Relaxed structures: Ga5N3As2

In Ga5N3As2, every Ga atom was replaced by Al or In. Each began in the structure of Ga5N3As2, and the atoms and the lattice relaxed within its symmetry.

Ga5N3As2 (R3m), relaxed in PBEsol (VASP):
{"group": "R3m", "cell": {"a": 3.486, "c": 43.943}, "sites": [["As", "3a", 0, 0, 0.4418], ["As", "3a", 0, 0, 0.8556], ["Ga", "3a", 0, 0, 0.2154], ["Ga", "3a", 0, 0, 0.3856], ["Ga", "3a", 0, 0, 0.6055], ["Ga", "3a", 0, 0, 0.8012], ["Ga", "3a", 0, 0, 0.9956], ["N", "3a", 0, 0, 0.0402], ["N", "3a", 0, 0, 0.2593], ["N", "3a", 0, 0, 0.6497]]}

Al5N3As2 (R3m), unstable to distortion according to a learned potential, relaxed in PBEsol (VASP):
{"group": "R3m", "cell": {"a": 3.099, "c": 51.141}, "sites": [["Al", "3a", 0, 0, 0.006], ["Al", "3a", 0, 0, 0.1939], ["Al", "3a", 0, 0, 0.3887], ["Al", "3a", 0, 0, 0.6231], ["Al", "3a", 0, 0, 0.7711], ["As", "3a", 0, 0, 0.1383], ["As", "3a", 0, 0, 0.574], ["N", "3a", 0, 0, 0.3518], ["N", "3a", 0, 0, 0.7342], ["N", "3a", 0, 0, 0.969]]}

Al5N3As2 (R3m), held on the lattice of Ga5N3As2, relaxed in PBEsol (VASP):
{"group": "R3m", "cell": {"a": 3.485, "c": 43.965}, "sites": [["Al", "3a", 0, 0, 0.2176], ["Al", "3a", 0, 0, 0.3838], ["Al", "3a", 0, 0, 0.6063], ["Al", "3a", 0, 0, 0.801], ["Al", "3a", 0, 0, 0.9952], ["As", "3a", 0, 0, 0.4403], ["As", "3a", 0, 0, 0.8565], ["N", "3a", 0, 0, 0.0388], ["N", "3a", 0, 0, 0.2607], ["N", "3a", 0, 0, 0.6496]]}
